Relaxed structures: BiAsSeTe2

Sheets with different numbers of (0001) layers were taken from layered BiAsSeTe2, stacked as in the bulk. Indices refer to the conventional cell of the ordered crystal (R3m). Each sheet stands free in vacuum, and its atoms and in-plane lattice relaxed.

BiAsSeTe2 (R3m), relaxed in PBE+D3(BJ) (GPAW):
{"group": "R3m", "cell": {"a": 4.119, "c": 28.817}, "sites": [["As", "3a", 0, 0, 0.6046], ["Bi", "3a", 0, 0, 0.3925], ["Se", "3a", 0, 0, 0.9938], ["Te", "3a", 0, 0, 0.2181], ["Te", "3a", 0, 0, 0.791]]}

A sheet of BiAsSeTe2 (R3m), 1 layer, relaxed in PBE+D3(BJ) (GPAW):
5
Lattice="4.0873 0 0 -2.0437 3.5397 0 0 0 19.9101" pbc="T T F"
Te 0 2.36 6.475
Bi 2.044 1.18 8.348
Se 0 0 10.279
As 0 2.36 11.89
Te 2.044 1.18 13.44

A sheet of BiAsSeTe2 (R3m), 2 layers, relaxed in PBE+D3(BJ) (GPAW):
10
Lattice="4.1002 0 0 -2.0501 3.5508 0 0 0 29.5402" pbc="T T F"
Te 0 2.367 6.46
Bi 2.05 1.184 8.327
Se 0 0 10.247
As 0 2.367 11.849
Te 2.05 1.184 13.397
Te 0 0 16.142
Bi 0 2.367 18.024
Se 2.05 1.184 19.937
As 0 0 21.547
Te 0 2.367 23.085
